Relaxed structures: Au4C3

In Au4C3, every C atom was replaced by Si or Ge. Each began in the structure of Au4C3, and the atoms and the lattice relaxed within its symmetry.

Au4C3 (R-3m), unstable to distortion according to a learned potential, relaxed in PBE+D3(BJ) (VASP):
{"group": "R-3m", "cell": {"a": 3.225, "c": 33.423}, "sites": [["Au", "6c", 0, 0, 0.131], ["Au", "6c", 0, 0, 0.2935], ["C", "3a", 0, 0, 0], ["C", "6c", 0, 0, 0.2322]]}
